Crystal record: Sr3Ni2O5 (Cmmm)

This crystal was built from Sr3Fe2O5 (Cmmm) by replacing Fe by Ni.

How was it computed?
r2SCAN: meta-GGA DFT (VASP), gave the structure
PBEsol: plane-wave DFT (VASP), relaxed for itself
SevenNet-l3i5: machine-learned potential, relaxed for itself

Computing times, on virtual CPUs of a shared AMD EPYC server
Method | k-points | One run
r2SCAN (VASP) | 10×9×9 | not given
PBEsol (VASP) | 10×9×9 | not given
SevenNet-l3i5 | n/a | under 1 s on 1 CPU
PBEsol+DMFT (w2dynamics) | 10×10×10 | 25 min on 8 CPUs
One run is the wall time to compute the 10-atom cell from scratch, at fixed geometry with those k-points, plus any analysis of its bands, orbitals and charges, which differs between methods. DMFT's k-points and times are for primitive cells, which can have fewer atoms, and one run covers its bands and all the iterations of its loop.

A machine-learned potential finds that this structure, once disturbed, distorts and gains at least 69 meV per atom. r2SCAN often misses the gap of magnetic compounds like this one. The density of states is a broadened average over interpolated bands, and can be 20% or more from the value at the Fermi level itself. The spins were started parallel, and another order may lie lower.

What does the calculation predict?
Method | Formation energy (eV/atom) | Spin moment per atom (μB) | Volume per atom (Å³) | Density of states at E_F (states/eV per atom)
r2SCAN | −2.194 | 0.01 | 13.59 | 0.40
PBEsol | n/a | 0.07 | n/a | 0.58
SevenNet-l3i5 | n/a | n/a | 14.46 | n/a

It has no band gap in r2SCAN, and the states at the Fermi level are mainly Ni d and O p. Dynamical mean-field theory (PBEsol+DMFT in w2dynamics; U = 8.9 eV and J = 0.93 eV on Ni d; a static U of 8 eV on O p) describes the paramagnet at 600 K. Such results depend on U and J, and a gap is typically 0.6 eV off. The paramagnet is an insulator, whose states are 36% Ni d just below the gap and 64% just above. It has a gap of about 0.6 eV and unscreened d moments of up to 1.8 μB.

What is known of its stability?
At 0 K, SevenNet-l3i5 finds it unstable, with imaginary vibration at the zone centre (down to 50i cm⁻¹).

Where are the atoms?
The crystal is orthorhombic (Cmmm). Its primitive cell in extended XYZ format, in Å:
10
Lattice="0 0 -3.4459 -3.8232 0 0 -1.9116 10.3159 0" pbc="T T T"
O -1.912 0 -1.723
O -3.823 1.932 -1.723
O -1.912 8.384 -1.723
O -3.823 6.492 -1.723
O -1.912 3.824 -1.723
Ni -3.823 8.386 -1.723
Ni -1.912 1.93 -1.723
Sr 0 0 0
Sr -3.823 3.738 0
Sr -1.912 6.578 0